Trigonal Li3EuPt3Ni5 from first principles

The starting structure is that of Mg3PrNi8 (R3m), with Pr replaced by Eu, the Ni on one of its sites replaced by Pt, and Mg replaced by Li.

VASP relaxed the atoms and the lattice in PBE+U, with PBE PAW potentials (Li_sv, Ni_pv, Eu, Pt), a 520 eV cutoff, Gaussian smearing of 0.1 eV, U = 6 eV on Eu f and 6×6×6 k-points along the computed cell's own vectors. The spins are collinear and spin–orbit coupling is left out, so no moment has an orbital part. An atom's moment is the part within a sphere round it, so the atoms' moments needn't add up to the cell's.

Computing times, on virtual CPUs of a shared Intel Xeon server
Method | k-points | Work | Runs | Total CPU time
PBE+U (VASP) | 6×6×6 | 1 cell of 12 atoms, relaxed | 6 | 41 h
A total includes any relaxation, mostly from another method's geometry, and further runs for band edges, spin states, other properties or references, whose cells and meshes can differ.

The PBE+U formation energy is against the pure elements, each relaxed by the same method, and has no fitted corrections. In a test on known compounds, such values lay typically 0.05 eV per atom from measured enthalpies, and over 0.18 in one case of ten. It doesn't show whether the crystal is stable against other compounds.

The crystal is trigonal, R3m (No. 160, hexagonal axes), with a = 5.164 Å, c = 23.932 Å. These and the sites are of the conventional cell, and the computed one has 12 atoms.

Element | Site | Position | Spin moment in PBE+U (μB)
Li | 3a | 0, 0, 0.4985 | 0.00
Li | 3a | 0, 0, 0.1318 | 0.00
Li | 3a | 0, 0, 0.6158 | 0.00
Ni | 9b | 0.0066, 0.5033, 0.0653 | −0.25
Ni | 3a | 0, 0, 0.8076 | −0.14
Ni | 3a | 0, 0, 0.3160 | −0.11
Eu | 3a | 0, 0, 0.0048 | 6.69
Pt | 9b | 0.3321, 0.1661, 0.2265 | −0.01

Net spin moment of the 12-atom cell: PBE+U gives 6.19 μB
Formation energy: PBE+U gives −0.236 eV/atom
Volume: PBE+U gives 15.35 Å³ per atom

In PBE+U the state given has antiparallel spins that don't cancel, and no gap or one of under 0.1 eV. Its spins started with sizes of 1.5 μB on Ni and 7 μB on Eu. The crystal was first relaxed from a start with the spin of Eu opposed to those of the 3d metals, and one other pattern of signs was then tried at that geometry. That ended with much the same moments as the first. An order that wasn't tried may lie lower. The relaxation kept the symmetry of the atoms and their starting spins. Any distortions of under 0.02 Å were then averaged out.